Relaxed structures: HfSnS2Se2

A uniaxial stress strained a sheet of HfSnS2Se2 along a shortest lattice vector. Positive strain is tensile. The atoms and the rest of the lattice relaxed, so that the only stress is the imposed one.

A sheet of HfSnS2Se2, +0.5% uniaxial strain along a shortest lattice vector, relaxed in PBE (GPAW):
6
Lattice="0 -6.5963 0 3.7385 0 0 0 0 16.0697" pbc="T T F"
S 0 -2.201 6.492
S 1.869 -5.563 6.566
Hf 1.869 -3.313 7.748
Sn 0 -6.529 8.136
Se 0 -4.254 9.542
Se 1.869 -1.226 9.576

A sheet of HfSnS2Se2, +1% uniaxial strain along a shortest lattice vector, relaxed in PBE (GPAW):
6
Lattice="0 -6.5869 0 3.7571 0 0 0 0 16.0697" pbc="T T F"
S 0 -2.197 6.495
S 1.879 -5.556 6.569
Hf 1.879 -3.307 7.747
Sn 0 -6.523 8.135
Se 0 -4.247 9.537
Se 1.879 -1.224 9.576

A sheet of HfSnS2Se2, +1.5% uniaxial strain along a shortest lattice vector, relaxed in PBE (GPAW):
6
Lattice="0 -6.5773 0 3.7757 0 0 0 0 16.0697" pbc="T T F"
S 0 -2.193 6.499
S 1.888 -5.548 6.572
Hf 1.888 -3.301 7.746
Sn 0 -6.517 8.135
Se 0 -4.239 9.533
Se 1.888 -1.222 9.575

A sheet of HfSnS2Se2, +1.5% uniaxial strain along a shortest lattice vector, other dimensions held, relaxed in PBE (GPAW):
6
Lattice="0 -6.6053 0 3.7757 0 0 0 0 16.0697" pbc="T T F"
S 0 -2.207 6.501
S 1.888 -5.57 6.575
Hf 1.888 -3.316 7.744
Sn 0 -6.54 8.137
Se 0 -4.258 9.531
Se 1.888 -1.227 9.57
